Relaxed structures: ScCuO2

The amount of Au in ScCuO2 was varied, by putting it in place of one Cu atom in cells of 64, 32 and 16 atoms. In each cell the atoms and the lattice relaxed.

Au substituting for Cu in ScCuO2 (R-3m), 6.25% Au, relaxed in HSE06:
{"group": "R-3m", "cell": {"a": 12.896, "c": 17.129}, "sites": [["Au", "3a", 0, 0, 0], ["Cu", "9e", 0, 0.5, 0], ["Cu", "18f", 0, 0.2474, 0], ["Cu", "18h", 0.0842, 0.1685, 0.6656], ["O", "6c", 0, 0, 0.1155], ["O", "18h", 0.0014, 0.5007, 0.1068], ["O", "18h", 0.0834, 0.1669, 0.5588], ["O", "18h", 0.0843, 0.1687, 0.7724], ["O", "36i", 0.0006, 0.2494, 0.1079], ["Sc", "3b", 0, 0, 0.5], ["Sc", "9d", 0, 0.5, 0.5], ["Sc", "18g", 0, 0.2502, 0.5], ["Sc", "18h", 0.0841, 0.1682, 0.1698]]}

Au substituting for Cu in ScCuO2 (R-3m), 6.25% Au, relaxed in PBEsol:
{"group": "R-3m", "cell": {"a": 12.811, "c": 17.01}, "sites": [["Au", "3a", 0, 0, 0], ["Cu", "9e", 0, 0.5, 0], ["Cu", "18f", 0, 0.2457, 0], ["Cu", "18h", 0.0846, 0.1693, 0.6655], ["O", "6c", 0, 0, 0.116], ["O", "18h", 0.0018, 0.5009, 0.1063], ["O", "18h", 0.0835, 0.167, 0.5591], ["O", "18h", 0.0845, 0.1691, 0.7717], ["O", "36i", 0.0008, 0.2491, 0.1074], ["Sc", "3b", 0, 0, 0.5], ["Sc", "9d", 0, 0.5, 0.5], ["Sc", "18g", 0, 0.2503, 0.5], ["Sc", "18h", 0.0841, 0.1682, 0.1705]]}

Au substituting for Cu in ScCuO2 (R-3m), 6.25% Au, relaxed in r2SCAN:
{"group": "R-3m", "cell": {"a": 12.866, "c": 17.111}, "sites": [["Au", "3a", 0, 0, 0], ["Cu", "9e", 0, 0.5, 0], ["Cu", "18f", 0, 0.247, 0], ["Cu", "18h", 0.0847, 0.1693, 0.6655], ["O", "6c", 0, 0, 0.1159], ["O", "18h", 0.0017, 0.5009, 0.1062], ["O", "18h", 0.0835, 0.167, 0.5591], ["O", "18h", 0.0845, 0.1691, 0.7717], ["O", "36i", 0.0007, 0.2492, 0.1074], ["Sc", "3b", 0, 0, 0.5], ["Sc", "9d", 0, 0.5, 0.5], ["Sc", "18g", 0, 0.2502, 0.5], ["Sc", "18h", 0.0841, 0.1682, 0.1704]]}

Au substituting for Cu in ScCuO2 (R-3m), 12.5% Au, relaxed in HSE06:
{"group": "R-3m", "cell": {"a": 6.45, "c": 34.408}, "sites": [["Au", "3a", 0, 0, 0], ["Cu", "3b", 0, 0, 0.5], ["Cu", "9d", 0, 0.5, 0.5], ["Cu", "9e", 0, 0.5, 0], ["O", "6c", 0, 0, 0.0574], ["O", "6c", 0, 0, 0.4469], ["O", "18h", 0.002, 0.501, 0.054], ["O", "18h", 0.003, 0.5015, 0.4467], ["Sc", "6c", 0, 0, 0.2505], ["Sc", "18h", 0.0023, 0.5012, 0.2489]]}

Au substituting for Cu in ScCuO2 (R-3m), 12.5% Au, relaxed in PBEsol:
{"group": "R-3m", "cell": {"a": 6.406, "c": 34.176}, "sites": [["Au", "3a", 0, 0, 0], ["Cu", "3b", 0, 0, 0.5], ["Cu", "9d", 0, 0.5, 0.5], ["Cu", "9e", 0, 0.5, 0], ["O", "6c", 0, 0, 0.0576], ["O", "6c", 0, 0, 0.4472], ["O", "18h", 0.0031, 0.5015, 0.0537], ["O", "18h", 0.0044, 0.5022, 0.4469], ["Sc", "6c", 0, 0, 0.2511], ["Sc", "18h", 0.0023, 0.5011, 0.2486]]}

Au substituting for Cu in ScCuO2 (R-3m), 12.5% Au, relaxed in r2SCAN:
{"group": "R-3m", "cell": {"a": 6.435, "c": 34.383}, "sites": [["Au", "3a", 0, 0, 0], ["Cu", "3b", 0, 0, 0.5], ["Cu", "9d", 0, 0.5, 0.5], ["Cu", "9e", 0, 0.5, 0], ["O", "6c", 0, 0, 0.0576], ["O", "6c", 0, 0, 0.4472], ["O", "18h", 0.0027, 0.5013, 0.0537], ["O", "18h", 0.0041, 0.502, 0.447], ["Sc", "6c", 0, 0, 0.2508], ["Sc", "18h", 0.0023, 0.5012, 0.2487]]}

Au substituting for Cu in ScCuO2 (R-3m), 25% Au, relaxed in HSE06:
{"group": "R-3m", "cell": {"a": 6.457, "c": 17.359}, "sites": [["Au", "3a", 0, 0, 0], ["Cu", "9e", 0, 0.5, 0], ["O", "6c", 0, 0, 0.1135], ["O", "18h", 0.001, 0.5005, 0.1071], ["Sc", "3b", 0, 0, 0.5], ["Sc", "9d", 0, 0.5, 0.5]]}

Au substituting for Cu in ScCuO2 (R-3m), 25% Au, relaxed in PBEsol:
{"group": "R-3m", "cell": {"a": 6.411, "c": 17.25}, "sites": [["Au", "3a", 0, 0, 0], ["Cu", "9e", 0, 0.5, 0], ["O", "6c", 0, 0, 0.1137], ["O", "18h", 0.0012, 0.5006, 0.1065], ["Sc", "3b", 0, 0, 0.5], ["Sc", "9d", 0, 0.5, 0.5]]}

Au substituting for Cu in ScCuO2 (R-3m), 25% Au, relaxed in r2SCAN:
{"group": "R-3m", "cell": {"a": 6.44, "c": 17.359}, "sites": [["Au", "3a", 0, 0, 0], ["Cu", "9e", 0, 0.5, 0], ["O", "6c", 0, 0, 0.1138], ["O", "18h", 0.0013, 0.5006, 0.1065], ["Sc", "3b", 0, 0, 0.5], ["Sc", "9d", 0, 0.5, 0.5]]}
